Crystal record: HfNbGe2 (P4/mmm)

This crystal was built from HfNbC2 (P4/mmm; itself made from HfZrC2 by substitution) by replacing C by Ge.

Method
The DFT code relaxed the cell in PBEsol, with the DFT code's soft PAW datasets, plane waves to 420 eV, Gaussian smearing of 0.1 eV. A copy was also relaxed with the machine-learned potential PET-MAD-S 1.6.

Computing times, on virtual CPUs of a shared Intel Xeon (Granite Rapids) server
Method | k-points | One run
PBEsol | 11×11×8 | 52 s on 1 CPU
r2SCAN | 11×11×8 | 68 s on 1 CPU
PET-MAD-S 1.6 | n/a | under 1 s on 1 CPU
One run is the wall time to compute the 4-atom cell from scratch, at fixed geometry with those k-points, plus any analysis of its bands, orbitals and charges, which differs between methods.

The plasma energy is the unscreened one, from the bands' slopes on the Fermi surface, which was sampled on a fine grid of its own, and not on the k-mesh. It is not the plasmon's energy, which is shifted by transitions between bands. Among metals that have been measured, Drude fits to optical data mostly come within 10% of such values for simple and noble metals. They are up to about 40% lower for transition metals and their compounds, and lower still for strongly correlated ones. The mean over directions is a root mean square. Spin-orbit coupling can matter with Hf: in tests on metals with 5d elements, it lowered the plasma energy by 5% typically and 17% at most. The resistivity is only the part that phonons cause in a perfect, ordered crystal, by the Boltzmann equation with harmonic phonons and no thermal expansion. In tests, half of 39 compounds measured 1.2 to 2 times PBEsol's, in part from their defects. A third measured more, carbides often several times as much, and a few somewhat less. Spin-orbit coupling is left out, and can matter with Hf: in tests with Ta, W, Re, Ir and Pt, leaving it out put the resistivity 4 to 36% low. With a mean free path under about 3 nm a real metal's resistivity begins to saturate. That is left out, and may be why PBEsol puts titanium's and vanadium's about 25% high. The mean over directions is the inverse of the mean conductivity, and is near a polycrystal's value.

Structure
The crystal is tetragonal, P4/mmm (No. 123), with a = 3.735 Å, c = 5.278 Å. Its sites are Ge 1b (0, 0, 1/2), 1c (1/2, 1/2, 0); Nb 1d (1/2, 1/2, 1/2); Hf 1a (0, 0, 0).

Properties
Property | Method and value
Formation energy (eV/atom) | PBEsol gives −0.385, PET-MAD-S 1.6 gives −0.395
Volume per atom (Å³) | PBEsol gives 18.41, PET-MAD-S 1.6 gives 18.80
Resistivity from phonons at 300 K (mean over directions), in μΩ cm | PBEsol gives 61.8
Drude plasma energy (mean over directions), in eV | PBEsol gives 4.32

It has no band gap in PBEsol.

Stability
At 0 K, PBEsol finds no imaginary vibration in a supercell of 72 atoms, though PET-MAD-S 1.6 finds it unstable, with imaginary vibration at the zone centre (down to 53i cm⁻¹).